Relaxed structures: PdAl

In PdAl, one Pd atom in 16 was replaced by Ga or Mo. All runs used one cell of 32 atoms, in which the atoms and the lattice relaxed.

Ga substituting for Pd in PdAl (Pm-3m), 1 in 16, relaxed in r2SCAN:
{"group": "Fm-3m", "cell": {"a": 12.228}, "sites": [["Al", "32f", 0.1243, 0.1243, 0.3757], ["Al", "32f", 0.1278, 0.1278, 0.1278], ["Ga", "4a", 0, 0, 0], ["Pd", "4b", 0, 0, 0.5], ["Pd", "8c", 0.25, 0.25, 0.25], ["Pd", "24d", 0, 0.25, 0.25], ["Pd", "24e", 0, 0, 0.2481]]}

Ga substituting for Pd in PdAl (Pm-3m), 1 in 16, relaxed in PBEsol:
{"group": "Fm-3m", "cell": {"a": 12.196}, "sites": [["Al", "32f", 0.1243, 0.1243, 0.3757], ["Al", "32f", 0.1279, 0.1279, 0.1279], ["Ga", "4a", 0, 0, 0], ["Pd", "4b", 0, 0, 0.5], ["Pd", "8c", 0.25, 0.25, 0.25], ["Pd", "24d", 0, 0.25, 0.25], ["Pd", "24e", 0, 0, 0.2482]]}

Ga substituting for Pd in PdAl (Pm-3m), 1 in 16, relaxed in HSE06:
{"group": "Fm-3m", "cell": {"a": 12.236}, "sites": [["Al", "32f", 0.1242, 0.1242, 0.3758], ["Al", "32f", 0.1283, 0.1283, 0.1283], ["Ga", "4a", 0, 0, 0], ["Pd", "4b", 0, 0, 0.5], ["Pd", "8c", 0.25, 0.25, 0.25], ["Pd", "24d", 0, 0.25, 0.25], ["Pd", "24e", 0, 0, 0.2476]]}

Ga substituting for Pd in PdAl (Pm-3m), 1 in 16, relaxed in HISS:
{"group": "Fm-3m", "cell": {"a": 12.212}, "sites": [["Al", "32f", 0.1242, 0.1242, 0.3758], ["Al", "32f", 0.1281, 0.1281, 0.1281], ["Ga", "4a", 0, 0, 0], ["Pd", "4b", 0, 0, 0.5], ["Pd", "8c", 0.25, 0.25, 0.25], ["Pd", "24d", 0, 0.25, 0.25], ["Pd", "24e", 0, 0, 0.2477]]}

Mo substituting for Pd in PdAl (Pm-3m), 1 in 16, relaxed in r2SCAN:
{"group": "Fm-3m", "cell": {"a": 12.22}, "sites": [["Al", "32f", 0.1244, 0.1244, 0.3756], ["Al", "32f", 0.1246, 0.1246, 0.1246], ["Mo", "4a", 0, 0, 0], ["Pd", "4b", 0, 0, 0.5], ["Pd", "8c", 0.25, 0.25, 0.25], ["Pd", "24d", 0, 0.25, 0.25], ["Pd", "24e", 0, 0, 0.25]]}

Mo substituting for Pd in PdAl (Pm-3m), 1 in 16, relaxed in PBEsol:
{"group": "Fm-3m", "cell": {"a": 12.184}, "sites": [["Al", "32f", 0.1244, 0.1244, 0.3756], ["Al", "32f", 0.1247, 0.1247, 0.1247], ["Mo", "4a", 0, 0, 0], ["Pd", "4b", 0, 0, 0.5], ["Pd", "8c", 0.25, 0.25, 0.25], ["Pd", "24d", 0, 0.25, 0.25], ["Pd", "24e", 0, 0, 0.2497]]}

Mo substituting for Pd in PdAl (Pm-3m), 1 in 16, relaxed in HSE06:
{"group": "Fm-3m", "cell": {"a": 12.223}, "sites": [["Al", "32f", 0.1241, 0.1241, 0.1241], ["Al", "32f", 0.1242, 0.1242, 0.3758], ["Mo", "4a", 0, 0, 0], ["Pd", "4b", 0, 0, 0.5], ["Pd", "8c", 0.25, 0.25, 0.25], ["Pd", "24d", 0, 0.25, 0.25], ["Pd", "24e", 0, 0, 0.2497]]}

Mo substituting for Pd in PdAl (Pm-3m), 1 in 16, relaxed in HISS:
{"group": "Fm-3m", "cell": {"a": 12.202}, "sites": [["Al", "32f", 0.1239, 0.1239, 0.1239], ["Al", "32f", 0.1243, 0.1243, 0.3757], ["Mo", "4a", 0, 0, 0], ["Pd", "4b", 0, 0, 0.5], ["Pd", "8c", 0.25, 0.25, 0.25], ["Pd", "24d", 0, 0.25, 0.25], ["Pd", "24e", 0, 0, 0.2501]]}
